Hexagonal MnNiAl from first principles

The starting structure is that of MnPtGa (P6_3/mmc), with Pt replaced by Ni and Ga replaced by Al.

Method
We optimised the atoms and lattice with plane-wave PBE in Quantum ESPRESSO, keeping the symmetry. For comparison we relaxed it with the machine-learned potential SevenNet-l3i5.

Computing times, on virtual CPUs of a shared server
Method | k-points | One run
PBE (Quantum ESPRESSO) | 10×10×7 | 1.9 min on 8 CPUs
SevenNet-l3i5 | n/a | under 1 s on 1 CPU
One run is the wall time to compute the 6-atom cell from scratch, at fixed geometry with those k-points, plus any analysis of its bands, orbitals and charges, which differs between methods.

The density of states is a broadened average over interpolated bands, and can be 20% or more from the value at the Fermi level itself. The formation energy's elemental references include antiferromagnetic fcc Mn. Bulk MnNiAl was computed with parallel spins. At its relaxed geometry under PBE, the lower of two antiparallel starts ends about 35 meV per magnetic atom higher, and no other order was tried.

Structure
The crystal is hexagonal (P63/mmc). Its primitive cell in extended XYZ format, in Å:
6
Lattice="4.134 0 0 -2.067 3.5801 0 0 0 5.1384" pbc="T T T"
Al 2.067 1.193 1.285
Al 0 2.387 3.854
Mn 0 0 2.569
Mn 0 0 0
Ni 0 2.387 1.285
Ni 2.067 1.193 3.854

Stability
At 0 K, SevenNet-l3i5 finds a vibration that is very soft or unstable.

Properties
Property | PBE | SevenNet-l3i5
Formation energy (eV/atom) | −0.339 | −0.426
Spin moment per atom (μB) | 1.08 | n/a
Volume per atom (Å³) | 12.67 | 12.27
Bulk modulus (GPa) | n/a | 141
Density of states at E_F (states/eV per atom) | 0.65 | n/a

It has no band gap in PBE, and the states at the Fermi level are mainly Mn d and Ni d.